Relaxed structures: LaPdP

Films of LaPdP with (11-20) faces were cut to different thicknesses. Each has the bulk's composition, and bare surfaces. The in-plane lattice was held at the bulk's, and all atoms relaxed.

LaPdP (P63/mmc), relaxed in r2SCAN:
{"group": "P6_3/mmc", "cell": {"a": 4.28, "c": 7.994}, "sites": [["La", "2a", 0, 0, 0], ["P", "2d", "1/3", "2/3", 0.75], ["Pd", "2c", "1/3", "2/3", 0.25]]}

The (11-20) surface of LaPdP (P63/mmc), 4.2 Å film, relaxed in r2SCAN:
12
Lattice="7.9937 0 0 0 7.4124 0 0 0 15.1151" pbc="T T F"
Pd 5.995 1.065 6.507
P 1.998 1.405 6.544
P 5.995 6.008 6.544
Pd 1.998 6.348 6.507
La 0 3.706 6.758
La 3.997 3.706 6.758
La 0 0 8.357
La 3.997 0 8.357
P 5.995 2.301 8.571
Pd 1.998 2.641 8.608
Pd 5.995 4.771 8.608
P 1.998 5.111 8.571

The (11-20) surface of LaPdP (P63/mmc), 4.2 Å film, relaxed in PBEsol:
12
Lattice="7.9172 0 0 0 7.3191 0 0 0 15.1151" pbc="T T F"
Pd 5.938 1.067 6.532
P 1.979 1.364 6.534
P 5.938 5.955 6.534
Pd 1.979 6.253 6.532
La 0 3.66 6.749
La 3.959 3.66 6.749
La 0 0 8.366
La 3.959 0 8.366
P 5.938 2.295 8.581
Pd 1.979 2.593 8.583
Pd 5.938 4.726 8.583
P 1.979 5.024 8.581

The (11-20) surface of LaPdP (P63/mmc), 6.3 Å film, relaxed in r2SCAN:
18
Lattice="7.9937 0 0 0 7.4124 0 0 0 17.2301" pbc="T T F"
P 1.998 1.418 6.41
P 5.995 5.995 6.41
La 0 3.706 6.57
La 3.997 3.706 6.57
Pd 5.995 1.056 6.756
Pd 1.998 6.357 6.756
La 0 0 8.615
La 3.997 0 8.615
Pd 1.998 2.44 8.615
P 5.995 2.581 8.615
P 1.998 4.832 8.615
Pd 5.995 4.973 8.615
Pd 5.995 1.056 10.474
Pd 1.998 6.357 10.474
La 0 3.706 10.66
La 3.997 3.706 10.66
P 1.998 1.418 10.82
P 5.995 5.995 10.82

The (11-20) surface of LaPdP (P63/mmc), 6.3 Å film, relaxed in PBEsol:
18
Lattice="7.9172 0 0 0 7.3191 0 0 0 17.2301" pbc="T T F"
P 1.979 1.381 6.431
P 5.938 5.939 6.431
La 0 3.66 6.586
La 3.959 3.66 6.586
Pd 5.938 1.059 6.765
Pd 1.979 6.26 6.765
La 0 0 8.615
La 3.959 0 8.615
Pd 1.979 2.387 8.615
P 5.938 2.562 8.615
P 1.979 4.757 8.615
Pd 5.938 4.932 8.615
Pd 5.938 1.059 10.465
Pd 1.979 6.26 10.465
La 0 3.66 10.644
La 3.959 3.66 10.644
P 1.979 1.381 10.799
P 5.938 5.939 10.799

The (11-20) surface of LaPdP (P63/mmc), 8.5 Å film, relaxed in r2SCAN:
24
Lattice="7.9937 0 0 0 7.4124 0 0 0 19.3452" pbc="T T F"
P 1.998 1.435 6.469
P 5.995 5.977 6.469
Pd 5.995 1.053 6.635
La 0 3.706 6.619
La 3.997 3.706 6.619
Pd 1.998 6.359 6.635
La 0 0 8.498
La 3.997 0 8.498
P 5.995 2.519 8.549
P 1.998 4.893 8.549
Pd 1.998 2.456 8.739
Pd 5.995 4.957 8.739
Pd 5.995 1.251 10.606
Pd 1.998 6.162 10.606
P 1.998 1.187 10.796
La 0 3.706 10.848
La 3.997 3.706 10.848
P 5.995 6.226 10.796
La 0 0 12.726
La 3.997 0 12.726
Pd 1.998 2.653 12.71
Pd 5.995 4.76 12.71
P 5.995 2.271 12.876
P 1.998 5.141 12.876

The (11-20) surface of LaPdP (P63/mmc), 8.5 Å film, relaxed in PBEsol:
24
Lattice="7.9172 0 0 0 7.3191 0 0 0 19.3452" pbc="T T F"
P 1.979 1.397 6.496
P 5.938 5.922 6.496
La 0 3.66 6.639
La 3.959 3.66 6.639
Pd 5.938 1.05 6.67
Pd 1.979 6.269 6.67
La 0 0 8.526
La 3.959 0 8.526
P 5.938 2.495 8.57
P 1.979 4.824 8.57
Pd 1.979 2.417 8.731
Pd 5.938 4.902 8.731
Pd 5.938 1.242 10.614
Pd 1.979 6.077 10.614
P 1.979 1.165 10.775
La 0 3.66 10.819
La 3.959 3.66 10.819
P 5.938 6.154 10.775
La 0 0 12.706
La 3.959 0 12.706
Pd 1.979 2.61 12.676
Pd 5.938 4.709 12.676
P 5.938 2.262 12.849
P 1.979 5.057 12.849
